Relaxed structures: WMo6

Films of WMo6 were cut with (100) or (110) faces. Each has the bulk's composition, and bare surfaces. Indices refer to the conventional cell of the ordered crystal (C2/m). On the cubic axes of the simpler crystal in which Mo and W aren't told apart, (100) is of the type {211} and (110) is of the type {431}. The in-plane lattice was held at the bulk's, and all atoms relaxed.

The (100) surface of WMo6 (C2/m), 9.0 Å film, relaxed in PBE (VASP):
7
Lattice="4.4747 0 0 0 2.7427 0 0 0 20.7572" pbc="T T F"
Mo 0 1.897 6.692
Mo 2.237 0.934 7.778
Mo 0 2.706 9.056
W 2.237 1.824 10.379
Mo 0 0.943 11.701
Mo 2.237 2.715 12.979
Mo 0 1.751 14.065

The (110) surface of WMo6 (C2/m), 8.7 Å film, relaxed in PBE (VASP):
14
Lattice="2.7427 0 0 -0.9184 9.3212 0 0 0 21.0646" pbc="T T F"
Mo 1.795 0.795 6.708
Mo -0.066 3.246 7.218
Mo 0.921 5.74 7.804
W 1.831 8.22 8.322
Mo 0.938 1.424 8.991
Mo 1.824 3.947 9.569
Mo 0.01 6.474 10.225
Mo 0.896 8.947 10.839
Mo 0 2.152 11.495
Mo 0.886 4.675 12.073
W 1.818 7.2 12.743
Mo 0.904 0.359 13.261
Mo 1.891 2.853 13.846
Mo 0.03 5.304 14.357
